Relaxed structures: SnSi11

One point defect at a time was put into SnSi11: Si vacancy (site 7 of 11); Si vacancy (site 8 of 11); Si interstitial. The perfect cell has 24 atoms. Its lattice was held, and the atoms relaxed.

SnSi11 (Pm), relaxed in PBEsol:
{"group": "Pm", "cell": {"a": 6.762, "b": 3.907, "c": 9.566, "beta": 90.03}, "sites": [["Si", "1a", 0.0033, 0, 0.4994], ["Si", "1a", 0.0035, 0, 0.7447], ["Si", "1a", 0.3151, 0, 0.0792], ["Si", "1a", 0.3301, 0, 0.8341], ["Si", "1a", 0.6657, 0, 0.4355], ["Si", "1b", 0.1659, 0.5, 0.4151], ["Si", "1b", 0.1669, 0.5, 0.166], ["Si", "1b", 0.4952, 0.5, 0.5084], ["Si", "1b", 0.4973, 0.5, 0.7557], ["Si", "1b", 0.8374, 0.5, 0.8243], ["Si", "1b", 0.8528, 0.5, 0.0694], ["Sn", "1a", 0.6669, 0, 0.1681]]}

A neutral Si vacancy (site 7 of 11) in SnSi11 (Pm), 24-atom cell, relaxed in PBEsol:
23
Lattice="-6.762 3.9068 0.002 6.762 3.9068 -0.002 0.0028 -3.9068 -9.5658" pbc="T T T"
Si 1.214 -1.953 -8.14
Si -2.191 -0.007 -8.085
Si 4.571 0.007 -8.087
Si 1.126 1.953 -8.024
Si 0.046 -0.036 -7.303
Si -3.33 1.953 -7.319
Si 3.418 1.953 -7.332
Si 0.046 3.943 -7.303
Si 3.405 1.953 -4.954
Si -0.009 -0.011 -4.915
Si -3.425 1.953 -4.889
Si -0.009 3.917 -4.915
Si 2.233 0.043 -4.171
Si 2.233 3.864 -4.171
Si -1.154 1.953 -4.139
Si 5.643 1.953 -4.087
Si -1.147 1.953 -1.753
Si -1.11 5.86 -1.686
Sn 2.082 3.558 -1.53
Sn -4.68 4.255 -1.528
Si -2.159 3.912 -0.882
Si 4.603 3.902 -0.884
Si 1.047 5.86 -0.809

A neutral Si vacancy (site 8 of 11) in SnSi11 (Pm), 24-atom cell, spin-polarized, relaxed in PBEsol:
23
Lattice="-6.762 3.9068 0.002 6.762 3.9068 -0.002 0.0028 -3.9068 -9.5658" pbc="T T T"
Si -2.218 -0.019 -8.003
Si 4.544 0.019 -8.004
Si 1.05 -1.953 -7.872
Si 1.097 1.953 -7.854
Si -3.383 1.953 -7.285
Si 3.404 1.953 -7.217
Si -0.044 0.019 -7.048
Si -0.044 3.888 -7.048
Si -3.439 1.953 -4.92
Si 3.413 1.953 -4.846
Si -0.067 0.046 -4.676
Si -0.067 3.861 -4.676
Si 2.24 0.007 -4.149
Si 2.24 3.9 -4.149
Si 5.637 1.953 -3.94
Si -1.027 1.953 -1.892
Sn -4.453 3.907 -1.581
Sn 2.309 3.907 -1.583
Si -1.131 5.86 -1.564
Si -2.048 3.826 -0.81
Si 4.714 3.988 -0.812
Si 0.956 1.953 -0.687
Si 0.994 5.86 -0.639

A neutral Si interstitial in SnSi11 (Pm), 24-atom cell, relaxed in PBEsol:
25
Lattice="-6.762 3.9068 0.002 6.762 3.9068 -0.002 0.0028 -3.9068 -9.5658" pbc="T T T"
Si -2.204 -0.021 -7.971
Si 4.558 0.021 -7.973
Si 1.108 -1.953 -7.792
Si 1.111 1.953 -7.848
Si -3.335 1.953 -7.358
Si 3.405 1.953 -7.221
Si -0.011 0.016 -7.101
Si -0.011 3.891 -7.101
Si -3.424 1.953 -5.035
Si 3.414 1.953 -4.859
Si -0.063 0.011 -4.752
Si -0.063 3.896 -4.752
Si 2.267 -0.037 -4.209
Si 2.267 3.944 -4.209
Si -1.295 1.953 -4.036
Si 5.627 1.953 -3.963
Si 1.054 1.953 -3.095
Si -1.096 1.953 -1.64
Sn -4.434 3.828 -1.579
Sn 2.328 3.986 -1.581
Si -1.124 5.86 -1.606
Si -2.041 3.902 -0.739
Si 4.721 3.911 -0.741
Si 1.031 1.953 -0.566
Si 0.955 5.86 -0.617
